Relaxed structures: Pd4In3Al

One point defect at a time was put into Pd4In3Al: Al vacancy; Pd-on-Al antisite; N interstitial. The perfect cell has 32 atoms. Its lattice was held, and the atoms relaxed.

Pd4In3Al (R3), relaxed in r2SCAN+rVV10:
{"group": "R3", "cell": {"a": 7.327, "c": 8.685}, "sites": [["Al", "3a", 0, 0, 0.2906], ["In", "9b", 0.0435, 0.2696, 0.7482], ["Pd", "3a", 0, 0, 0.9973], ["Pd", "9b", 0.1054, 0.7014, 0.1723]]}

A neutral Al vacancy in Pd4In3Al (R3), 32-atom cell, relaxed in r2SCAN:
{"group": "R3", "cell": {"a": 14.72, "c": 8.721}, "sites": [["Al", "9b", 0.0034, 0.5064, 0.2891], ["In", "9b", 0.0534, 0.8599, 0.0855], ["In", "9b", 0.0534, 0.3561, 0.0773], ["In", "9b", 0.1376, 0.1158, 0.7485], ["In", "9b", 0.1521, 0.7007, 0.0783], ["Pd", "3a", 0, 0, 0.9848], ["Pd", "9b", 0.0025, 0.5026, 0.995], ["Pd", "9b", 0.0154, 0.6335, 0.5082], ["Pd", "9b", 0.0219, 0.1415, 0.5206], ["Pd", "9b", 0.0331, 0.2177, 0.843], ["Pd", "9b", 0.1809, 0.4562, 0.8286]]}

A neutral Al vacancy in Pd4In3Al (R3), 32-atom cell, relaxed in PBEsol:
{"group": "R3", "cell": {"a": 14.63, "c": 8.674}, "sites": [["Al", "9b", 0.0035, 0.5059, 0.2894], ["In", "9b", 0.0535, 0.8595, 0.0854], ["In", "9b", 0.0537, 0.3562, 0.0778], ["In", "9b", 0.137, 0.1154, 0.7485], ["In", "9b", 0.1522, 0.7007, 0.0777], ["Pd", "3a", 0, 0, 0.9865], ["Pd", "9b", 0.0019, 0.5023, 0.9952], ["Pd", "9b", 0.0155, 0.6339, 0.5083], ["Pd", "9b", 0.0215, 0.1403, 0.5191], ["Pd", "9b", 0.0329, 0.2175, 0.8428], ["Pd", "9b", 0.1808, 0.4569, 0.8293]]}

A neutral Al vacancy in Pd4In3Al (R3), 32-atom cell, relaxed in r2SCAN+rVV10:
{"group": "R3", "cell": {"a": 14.653, "c": 8.685}, "sites": [["Al", "9b", 0.0031, 0.5056, 0.289], ["In", "9b", 0.0531, 0.8593, 0.0853], ["In", "9b", 0.0537, 0.3562, 0.0783], ["In", "9b", 0.1372, 0.1155, 0.7485], ["In", "9b", 0.1516, 0.7006, 0.0783], ["Pd", "3a", 0, 0, 0.9862], ["Pd", "9b", 0.0022, 0.5023, 0.9944], ["Pd", "9b", 0.0159, 0.6335, 0.5082], ["Pd", "9b", 0.0216, 0.14, 0.5187], ["Pd", "9b", 0.0331, 0.2179, 0.843], ["Pd", "9b", 0.1812, 0.4573, 0.8299]]}

A neutral Pd-on-Al antisite in Pd4In3Al (R3), 32-atom cell, relaxed in r2SCAN:
{"group": "R3", "cell": {"a": 14.72, "c": 8.721}, "sites": [["Al", "9b", 0.0024, 0.5061, 0.2899], ["In", "9b", 0.0525, 0.3545, 0.0769], ["In", "9b", 0.0535, 0.8609, 0.086], ["In", "9b", 0.1394, 0.1168, 0.7478], ["In", "9b", 0.1541, 0.6998, 0.0782], ["Pd", "3a", 0, 0, 0.2901], ["Pd", "3a", 0, 0, 0.971], ["Pd", "9b", 0.0018, 0.5016, 0.994], ["Pd", "9b", 0.0149, 0.6351, 0.5114], ["Pd", "9b", 0.0231, 0.1447, 0.5236], ["Pd", "9b", 0.0347, 0.2191, 0.841], ["Pd", "9b", 0.1819, 0.4576, 0.8302]]}

A neutral Pd-on-Al antisite in Pd4In3Al (R3), 32-atom cell, relaxed in PBEsol:
{"group": "R3", "cell": {"a": 14.63, "c": 8.674}, "sites": [["Al", "9b", 0.0022, 0.5055, 0.2901], ["In", "9b", 0.0526, 0.3543, 0.0769], ["In", "9b", 0.0535, 0.8604, 0.0857], ["In", "9b", 0.1386, 0.1164, 0.7476], ["In", "9b", 0.1541, 0.6998, 0.0778], ["Pd", "3a", 0, 0, 0.2906], ["Pd", "3a", 0, 0, 0.9729], ["Pd", "9b", 0.0013, 0.5014, 0.9942], ["Pd", "9b", 0.015, 0.6355, 0.5114], ["Pd", "9b", 0.0227, 0.1441, 0.5225], ["Pd", "9b", 0.0345, 0.2189, 0.8407], ["Pd", "9b", 0.182, 0.4586, 0.8311]]}

A neutral Pd-on-Al antisite in Pd4In3Al (R3), 32-atom cell, relaxed in r2SCAN+rVV10:
{"group": "R3", "cell": {"a": 14.653, "c": 8.685}, "sites": [["Al", "9b", 0.002, 0.5055, 0.2897], ["In", "9b", 0.0526, 0.3545, 0.0773], ["In", "9b", 0.0532, 0.8604, 0.0857], ["In", "9b", 0.1392, 0.1169, 0.7477], ["In", "9b", 0.1538, 0.6998, 0.0783], ["Pd", "3a", 0, 0, 0.2898], ["Pd", "3a", 0, 0, 0.9712], ["Pd", "9b", 0.0018, 0.5016, 0.9932], ["Pd", "9b", 0.0152, 0.6351, 0.5116], ["Pd", "9b", 0.023, 0.1442, 0.5232], ["Pd", "9b", 0.0344, 0.219, 0.8412], ["Pd", "9b", 0.182, 0.4584, 0.8311]]}

A neutral N interstitial in Pd4In3Al (R3), 32-atom cell, relaxed in r2SCAN:
33
Lattice="0 0 8.7215 -7.3598 4.2492 -2.9072 -7.3598 -4.2492 2.9072" pbc="T T T"
In -8.014 2.511 -0.758
Pd -7.355 0.018 0.01
Pd -14.69 -0.014 0.053
Al -11.051 2.114 0.378
Pd -6.199 2.718 1.34
Pd -2.971 -0.479 1.415
Pd -10.307 -0.45 1.416
In -8.015 -1.746 2.134
In -5.534 0.224 2.206
In -12.876 0.266 2.184
In -8.516 1.462 2.167
Pd -3.685 2.086 2.946
Al -11.053 -2.101 3.299
Pd -1.974 -0.305 4.129
Pd -6.277 -1.476 4.297
Pd -9.163 -0.214 4.267
Pd -6.674 1.711 4.254
In -8.539 -2.805 5.02
In -11.684 0.386 5.068
In -4.424 0.406 5.119
In -9.211 2.406 5.088
Pd -3.693 -2.114 5.843
Al -7.352 -0.001 6.147
Al -14.337 -0.126 6.232
Pd -6.618 -2.54 7.122
Pd -9.982 0.735 7.192
Pd -5.482 1.875 7.224
Pd -2.691 0.664 7.328
In -9.227 -1.704 7.881
In -4.854 -0.707 8.048
In -12.138 -0.72 8.068
N -8.521 -3.537 8.723
Pd -5.454 -2.401 10.136

A neutral N interstitial in Pd4In3Al (R3), 32-atom cell, relaxed in PBEsol:
33
Lattice="0 0 8.6744 -7.3152 4.2234 -2.8915 -7.3152 -4.2234 2.8915" pbc="T T T"
In -7.963 2.496 -0.761
Pd -14.599 -0.007 0.049
Pd -7.308 0.015 0.012
Al -10.989 2.094 0.368
Pd -6.156 2.7 1.325
Pd -2.948 -0.47 1.403
Pd -10.242 -0.435 1.409
In -7.966 -1.723 2.134
In -5.497 0.223 2.195
In -12.804 0.265 2.174
In -8.454 1.461 2.153
Pd -3.662 2.078 2.937
Al -10.986 -2.08 3.29
Pd -1.963 -0.299 4.089
Pd -9.108 -0.204 4.241
Pd -6.625 1.698 4.236
Pd -6.231 -1.467 4.277
In -8.483 -2.78 4.996
In -11.612 0.391 5.038
In -4.393 0.407 5.098
In -9.152 2.399 5.055
Pd -3.666 -2.101 5.804
N -1.206 0.647 5.782
Al -7.31 0 6.118
Al -14.248 -0.124 6.193
Pd -6.587 -2.529 7.092
Pd -9.917 0.721 7.145
Pd -5.447 1.864 7.189
Pd -2.67 0.666 7.297
In -9.169 -1.706 7.858
In -12.061 -0.716 8.027
In -4.822 -0.708 8.002
Pd -5.43 -2.386 10.074

A neutral N interstitial in Pd4In3Al (R3), 32-atom cell, relaxed in r2SCAN+rVV10:
33
Lattice="0 0 8.6846 -7.3266 4.23 -2.8949 -7.3266 -4.23 2.8949" pbc="T T T"
In -7.981 2.502 -0.755
Pd -7.326 0.017 0.018
Pd -14.624 -0.014 0.058
Al -11.001 2.106 0.379
Pd -6.171 2.705 1.329
Pd -2.959 -0.472 1.404
Pd -10.26 -0.443 1.407
In -7.98 -1.741 2.122
In -5.511 0.221 2.193
In -12.819 0.265 2.175
In -8.475 1.457 2.159
Pd -3.673 2.077 2.935
Al -11.003 -2.092 3.285
Pd -1.954 -0.297 4.116
Pd -9.124 -0.216 4.245
Pd -6.641 1.696 4.238
Pd -6.247 -1.47 4.277
In -8.5 -2.79 4.999
In -11.631 0.387 5.044
In -4.4 0.403 5.094
In -9.169 2.397 5.063
Pd -3.675 -2.103 5.824
Al -7.322 -0.001 6.125
Al -14.261 -0.139 6.21
Pd -6.602 -2.538 7.098
Pd -9.935 0.735 7.156
Pd -5.462 1.864 7.191
Pd -2.681 0.662 7.291
In -9.195 -1.695 7.847
In -12.081 -0.717 8.036
In -4.836 -0.707 8.01
N -8.465 -3.512 8.693
Pd -5.428 -2.391 10.091
